Relaxed structures: Hf2Nb2B3

Biaxial strain was applied to Hf2Nb2B3 in the (001) plane. Positive strain is tensile. Indices refer to the conventional cell of the ordered crystal (C2/m). The atoms and the rest of the lattice relaxed, so that the only stress is the imposed one.

Hf2Nb2B3 (C2/m), -1% biaxial strain in the (001) plane, relaxed in r2SCAN (VASP):
{"group": "C2/m", "cell": {"a": 10.809, "b": 3.364, "c": 5.705, "beta": 101.74}, "sites": [["B", "2a", 0, 0, 0], ["B", "4i", 0.248, 0.5, 0.2641], ["Hf", "4i", 0.1223, 0.5, 0.8666], ["Nb", "4i", 0.1324, 0, 0.3617]]}

Hf2Nb2B3 (C2/m), -1% biaxial strain in the (001) plane, relaxed in PBEsol (GPAW):
{"group": "C2/m", "cell": {"a": 10.73, "b": 3.345, "c": 5.663, "beta": 101.84}, "sites": [["B", "2a", 0, 0, 0], ["B", "4i", 0.2474, 0.5, 0.2633], ["Hf", "4i", 0.122, 0.5, 0.8639], ["Nb", "4i", 0.1316, 0, 0.3632]]}

Hf2Nb2B3 (C2/m), +1% biaxial strain in the (001) plane, relaxed in r2SCAN (VASP):
{"group": "C2/m", "cell": {"a": 11.028, "b": 3.432, "c": 5.629, "beta": 101.85}, "sites": [["B", "2a", 0, 0, 0], ["B", "4i", 0.2474, 0.5, 0.262], ["Hf", "4i", 0.1205, 0.5, 0.863], ["Nb", "4i", 0.135, 0, 0.3598]]}

Hf2Nb2B3 (C2/m), +1% biaxial strain in the (001) plane, relaxed in PBEsol (GPAW):
{"group": "C2/m", "cell": {"a": 10.947, "b": 3.413, "c": 5.58, "beta": 101.87}, "sites": [["B", "2a", 0, 0, 0], ["B", "4i", 0.2469, 0.5, 0.2611], ["Hf", "4i", 0.1201, 0.5, 0.8599], ["Nb", "4i", 0.1343, 0, 0.361]]}

Hf2Nb2B3 (C2/m), +2% biaxial strain in the (001) plane, relaxed in r2SCAN (VASP):
{"group": "C2/m", "cell": {"a": 11.137, "b": 3.466, "c": 5.589, "beta": 101.88}, "sites": [["B", "2a", 0, 0, 0], ["B", "4i", 0.247, 0.5, 0.261], ["Hf", "4i", 0.1196, 0.5, 0.8609], ["Nb", "4i", 0.1362, 0, 0.359]]}

Hf2Nb2B3 (C2/m), +2% biaxial strain in the (001) plane, relaxed in PBEsol (GPAW):
{"group": "C2/m", "cell": {"a": 11.056, "b": 3.446, "c": 5.536, "beta": 101.82}, "sites": [["B", "2a", 0, 0, 0], ["B", "4i", 0.2466, 0.5, 0.26], ["Hf", "4i", 0.1192, 0.5, 0.8577], ["Nb", "4i", 0.1355, 0, 0.36]]}

Hf2Nb2B3 (C2/m), +2% biaxial strain in the (001) plane, other dimensions held, relaxed in r2SCAN (VASP):
{"group": "C2/m", "cell": {"a": 11.137, "b": 3.466, "c": 5.672, "beta": 102.02}, "sites": [["B", "2a", 0, 0, 0], ["B", "4i", 0.2478, 0.5, 0.2624], ["Hf", "4i", 0.1205, 0.5, 0.8643], ["Nb", "4i", 0.1364, 0, 0.3583]]}

Hf2Nb2B3 (C2/m), +2% biaxial strain in the (001) plane, other dimensions held, relaxed in PBEsol (GPAW):
{"group": "C2/m", "cell": {"a": 11.056, "b": 3.446, "c": 5.626, "beta": 102.06}, "sites": [["B", "2a", 0, 0, 0], ["B", "4i", 0.2474, 0.5, 0.2615], ["Hf", "4i", 0.1201, 0.5, 0.8611], ["Nb", "4i", 0.1357, 0, 0.3594]]}
